Monoclinic Hf2TiVO8 from first principles

This crystal was derived from Ti3VO8 (Cm; itself made from TiO2 by substitution) by replacing 66.7% of the Ti by Hf in an ordered pattern.

VASP relaxed the cell in PBE, with PBE PAW potentials (O, Ti_sv, V_sv, Hf_pv), a 520 eV cutoff, Gaussian smearing of 0.02 eV. A copy was also relaxed with the machine-learned potential PET-OMat-S+D3(BJ).

Computing times, on virtual CPUs of a shared server
Method | k-points | One run
PBE (VASP) | 7×7×4 | 4.1 min on 8 CPUs
PET-OMat-S+D3(BJ) | n/a | under 1 s on 1 CPU
One run is the wall time to compute the 12-atom cell from scratch, at fixed geometry with those k-points, plus any analysis of its bands, orbitals and charges, which differs between methods.

The spins were started parallel, and another order may lie lower.

Monoclinic, Cm (No. 8), with a = 12.715 Å, b = 3.886 Å, c = 6.801 Å, β = 106.8°
O 2a (0.0667, 0, 0.386), 2a (0.6344, 0, 0.718), 2a (0.1382, 0, 0.016), 2a (0.9488, 0, 0.631), 2a (0.7344, 0, 0.348), 2a (0.8770, 0, 0.995), 2a (0.2574, 0, 0.654), 2a (0.3511, 0, 0.298)
Hf 2a (0.8019, 0, 0.706), 2a (0.8980, 0, 0.288)
Ti 2a (0.0996, 0, 0.690)
V 2a (0.1925, 0, 0.270)

Property | Method and value
Band gap (eV) | PBE gives 0.52
Formation energy (eV/atom) | PBE gives −3.093
Spin moment per atom (μB) | PBE gives 0.08
Volume per atom (Å³) | PBE gives 13.41, PET-OMat-S+D3(BJ) gives 13.28

In PBE the valence edge is mainly V d; the conduction edge is mainly Ti d.

At 0 K, PET-OMat-S+D3(BJ) finds it unstable, with imaginary vibration at the zone centre (down to 43i cm⁻¹). Its PBE energy of mixing from Ti3VO8 and Hf3VO8 in the Cm structure is +18 meV/atom.